Monoclinic MgSnGe2O7 from first principles

MgSnGe2O7 was modelled from CdSnGe2O7 (C2; itself made from In2Si2O7 by substitution) by replacing Cd by Mg.

r2SCAN: meta-GGA DFT (VASP), gave the structure
HSE06@PBE: hybrid DFT (GPAW), at the r2SCAN geometry
PBEsol: plane-wave DFT (GPAW), relaxed for itself

Computing times, on virtual CPUs of a shared Intel Xeon server
Method | k-points | One run
r2SCAN (VASP) | 5×5×6 | not given
r2SCAN (GPAW) | 5×5×6 | 6.7 min on 8 CPUs
PBEsol (GPAW) | 5×5×6 | 3.5 min on 4 CPUs
mBJ (VASP) | 5×5×6 | not given
HSE06@PBE (GPAW) | 3×3×3 | 3.5 min on 2 CPUs
One run is the wall time to compute the 11-atom cell from scratch, at fixed geometry with those k-points, plus any analysis of its bands, orbitals and charges, which differs between methods.

data_MgSnGe2O7
_symmetry_space_group_name_H-M 'C2'
_symmetry_Int_Tables_number 5
_cell_length_a 6.548
_cell_length_b 8.587
_cell_length_c 4.912
_cell_angle_alpha 90
_cell_angle_beta 103.28
_cell_angle_gamma 90
loop_
_atom_site_label
_atom_site_fract_x
_atom_site_fract_y
_atom_site_fract_z
O1 0.2491 0.8354 0.1935
O2 0.216 0.1722 0.2204
O3 0 0.9446 0.5
O4 0.0904 0.5116 0.2671
Ge1 0.2705 0.4981 0.5938
Mg1 0 0.6991 0
Sn1 0 0.3218 0

Mg has 6 O at 2.05 to 2.37 Å; Sn has 6 O at 2.03 to 2.09 Å; Ge has 4 O at 1.73 to 1.77 Å.

Band gap (eV): r2SCAN gives 3.44, HSE06@PBE gives 4.54, PBEsol gives 2.61
Formation energy (eV/atom): r2SCAN gives −2.073, PBEsol gives −1.906
Volume per atom (Å³): r2SCAN gives 12.22, PBEsol gives 12.31
Harmonic-mean electron mass (m_e): r2SCAN gives 0.320, PBEsol gives 0.293

In r2SCAN the gap is direct; the valence edge is mainly O p; the conduction edge is mainly O s and Sn s. mBJ in the program VASP disagrees on the harmonic-mean electron mass, giving 0.412 m_e.

At 0 K, local-orbital vdW-DF-C09 in the program SIESTA finds it unstable, with imaginary vibration at the zone centre (down to 60i cm⁻¹).